Computed properties of SrCaU2O8 (P2/m)

This crystal was modelled from SrUO4 (R-3m) by replacing 50% of the Sr by Ca in an ordered pattern.

Method
The geometry is from r2SCAN (our DFT code, 500 eV cutoff) under symmetry constraints. Single-point runs followed with the hybrid HSE06 (our DFT code). Values from PBEsol (VASP) follow a separate relaxation.

Computing times, on virtual CPUs of a shared AMD EPYC server
Method | k-points | One run
r2SCAN (our DFT code) | 7×4×4 | 41 s on 1 CPU
PBEsol (VASP) | 7×4×4 | not given
rMS-RPBEl (VASP) | 7×4×4 | not given
mBJ (VASP) | 7×4×4 | not given
HISS+SOC (our DFT code) | 4×3×3 | 10 min on 4 CPUs
HSE06 (our DFT code) | 4×3×3 | 3.6 min on 1 CPU
One run is the wall time to compute the 12-atom cell from scratch, at fixed geometry with those k-points, plus any analysis of its bands, orbitals and charges, which differs between methods. Semilocal runs correct the energies, forces and stresses of HISS+SOC (our DFT code) and HSE06 (our DFT code) for a coarse k-mesh, and a single run's time leaves them out.

Spin-orbit coupling is strong in a 5f shell, and a method leaves it out unless its name or settings say otherwise. Spin-orbit coupling splits 5f bands by about 1 eV, so the gaps, masses and densities of states of a method without it are rough. The HSE06 k-mesh is coarse, which can put its gap about 0.05 eV off.

Properties
Property | Method and value
Band gap (eV) | r2SCAN gives 2.33, HSE06 gives 3.60, PBEsol gives 2.11
Formation energy (eV/atom) | r2SCAN gives −3.459, PBEsol gives −3.319
Volume per atom (Å³) | r2SCAN gives 13.24, PBEsol gives 13.02
Mean static permittivity | r2SCAN gives 19.1, PBEsol gives 20.1
Bulk modulus (GPa) | PBEsol gives 150
Mean electronic permittivity | r2SCAN gives 5.65, PBEsol gives 6.23

In r2SCAN the gap is indirect.

Stability
At 0 K, r2SCAN finds no imaginary vibration at the zone centre. Its r2SCAN energy of mixing from SrUO4 and CaUO4 in the R-3m structure is +6 meV/atom.

Structure
Monoclinic, P2/m (No. 10), with a = 6.456 Å, b = 3.892 Å, c = 6.749 Å, β = 110.5°
O 2n (0.082, 1/2, 0.861), 2m (0.084, 0, 0.361), 2m (0.327, 0, 0.100), 2n (0.325, 1/2, 0.618)
Ca 1e (1/2, 1/2, 0)
Sr 1g (1/2, 0, 1/2)
U 1a (0, 0, 0), 1f (0, 1/2, 1/2)

Sr has 8 O at 2.51 to 2.53 Å; Ca has 8 O at 2.42 to 2.53 Å; U has 8 O at 1.97 to 2.31 Å.